Computed properties of BaSr3Te2Br4 (Pm)

This crystal was modelled from Sr2TeBr2 (R-3m) by replacing 25% of the Sr by Ba in an ordered pattern.

Structure relaxed by r2SCAN+D3(BJ) in our DFT code. Relaxed separately: the hybrid HSE06+D3(BJ) (our DFT code) and rVV10 (our DFT code).

Computing times, on virtual CPUs of a shared AMD EPYC server
Method | k-points | One run
r2SCAN+D3(BJ) (our DFT code) | 5×3×3 | 88 s on 1 CPU
r2SCAN+D3(BJ) (VASP) | 5×3×3 | not given
rVV10 (our DFT code) | 5×3×3 | 53 s on 1 CPU
GLLB-SC (GPAW) | 5×3×3 | not given
r2SCAN0 (VASP) | 3×2×2 | not given
HSE06+D3(BJ) (our DFT code) | 4×2×2 | 2.9 min on 1 CPU
One run is the wall time to compute the 10-atom cell from scratch, at fixed geometry with those k-points, plus any analysis of its bands, orbitals and charges, which differs between methods. Semilocal runs correct the energies, forces and stresses of HSE06+D3(BJ) (our DFT code) for a coarse k-mesh, and a single run's time leaves them out.

Spin-orbit coupling is left out of the properties listed below, though the crystal holds Te. The formation energy's elemental references include the Br2 molecule. HSE06+D3(BJ) (our DFT code): In tests on layered crystals, this functional made a layer's own lattice about 1% too small, and put the layers about 3% too close. The HSE06+D3(BJ) k-mesh is coarse, which can put its gap about 0.05 eV off.

The crystal is monoclinic, Pm (No. 6), with a = 8.175 Å, b = 4.709 Å, c = 10.298 Å, β = 105.6°. Its sites are Br 1a (0.786, 0, 0.3499), 1b (0.281, 1/2, 0.3441), 1a (0.238, 0, 0.6402), 1b (0.692, 1/2, 0.6528); Ba 1b (0.095, 1/2, 0.7875); Sr 1a (0.603, 0, 0.8126), 1b (0.901, 1/2, 0.1998), 1a (0.401, 0, 0.2019); Te 1a (0.001, 0, 0.0043), 1b (0.502, 1/2, 0.0069).

At 0 K, r2SCAN+D3(BJ) finds no imaginary vibration at the zone centre. Its r2SCAN+D3(BJ) energy of mixing from Sr2TeBr2 and Ba2TeBr2 in the R-3m structure is +4 meV/atom.

Property | r2SCAN+D3(BJ) | HSE06+D3(BJ) | rVV10
Band gap (eV) | 3.12 | 3.46 | 2.54
Formation energy (eV/atom) | −2.375 | −2.333 | −2.147
Volume per atom (Å³) | 38.18 | 36.24 | 38.06
Bulk modulus (GPa) | n/a | 22 | 20

In r2SCAN+D3(BJ) the gap is nearly direct in this ordered cell; the valence edge is mainly Te p. GLLB-SC in the program GPAW disagrees on the band gap, giving 4.97 eV. r2SCAN0 typically makes a semiconductor's gap 0.7 eV too wide. The hybrid r2SCAN0 in the program VASP disagrees on the band gap, giving 4.46 eV.